Relaxed structures: Sc2IrCu

In Sc2IrCu, every Cu atom was replaced by Co, Ga or Ag. Each began in the structure of Sc2IrCu, and the atoms and the lattice relaxed within its symmetry.

Sc2IrCu (Fm-3m), relaxed in LDA (GPAW):
{"group": "Fm-3m", "cell": {"a": 6.326}, "sites": [["Cu", "4b", 0, 0, 0.5], ["Ir", "4a", 0, 0, 0], ["Sc", "8c", 0.25, 0.25, 0.25]]}

Sc2IrCu (Fm-3m), relaxed in vdW-DF-cx (SIESTA):
{"group": "Fm-3m", "cell": {"a": 6.403}, "sites": [["Cu", "4b", 0, 0, 0.5], ["Ir", "4a", 0, 0, 0], ["Sc", "8c", 0.25, 0.25, 0.25]]}

Sc2IrCo (Fm-3m), spin-polarized, relaxed in LDA (GPAW):
{"group": "Fm-3m", "cell": {"a": 6.214}, "sites": [["Co", "4b", 0, 0, 0.5], ["Ir", "4a", 0, 0, 0], ["Sc", "8c", 0.25, 0.25, 0.25]]}

Sc2IrGa (Fm-3m), relaxed in r2SCAN (VASP):
{"group": "Fm-3m", "cell": {"a": 6.558}, "sites": [["Ga", "4b", 0, 0, 0.5], ["Ir", "4a", 0, 0, 0], ["Sc", "8c", 0.25, 0.25, 0.25]]}

Sc2IrGa (Fm-3m), relaxed in PBEsol (VASP):
{"group": "Fm-3m", "cell": {"a": 6.503}, "sites": [["Ga", "4b", 0, 0, 0.5], ["Ir", "4a", 0, 0, 0], ["Sc", "8c", 0.25, 0.25, 0.25]]}

Sc2IrGa (Fm-3m), relaxed in LDA (GPAW):
{"group": "Fm-3m", "cell": {"a": 6.433}, "sites": [["Ga", "4b", 0, 0, 0.5], ["Ir", "4a", 0, 0, 0], ["Sc", "8c", 0.25, 0.25, 0.25]]}

Sc2IrAg (Fm-3m), relaxed in LDA (GPAW):
{"group": "Fm-3m", "cell": {"a": 6.477}, "sites": [["Ag", "4b", 0, 0, 0.5], ["Ir", "4a", 0, 0, 0], ["Sc", "8c", 0.25, 0.25, 0.25]]}

Sc2IrAg (Fm-3m), relaxed in vdW-DF-cx (SIESTA):
{"group": "Fm-3m", "cell": {"a": 6.557}, "sites": [["Ag", "4b", 0, 0, 0.5], ["Ir", "4a", 0, 0, 0], ["Sc", "8c", 0.25, 0.25, 0.25]]}

Sc2IrAg (Fm-3m), held on the lattice of Sc2IrCu, relaxed in r2SCAN (VASP):
{"group": "Fm-3m", "cell": {"a": 6.453}, "sites": [["Ag", "4b", 0, 0, 0.5], ["Ir", "4a", 0, 0, 0], ["Sc", "8c", 0.25, 0.25, 0.25]]}

Sc2IrAg (Fm-3m), held on the lattice of Sc2IrCu, relaxed in PBEsol (VASP):
{"group": "Fm-3m", "cell": {"a": 6.399}, "sites": [["Ag", "4b", 0, 0, 0.5], ["Ir", "4a", 0, 0, 0], ["Sc", "8c", 0.25, 0.25, 0.25]]}

Sc2IrAg (Fm-3m), held on the lattice of Sc2IrCu, relaxed in LDA (GPAW):
{"group": "Fm-3m", "cell": {"a": 6.326}, "sites": [["Ag", "4b", 0, 0, 0.5], ["Ir", "4a", 0, 0, 0], ["Sc", "8c", 0.25, 0.25, 0.25]]}
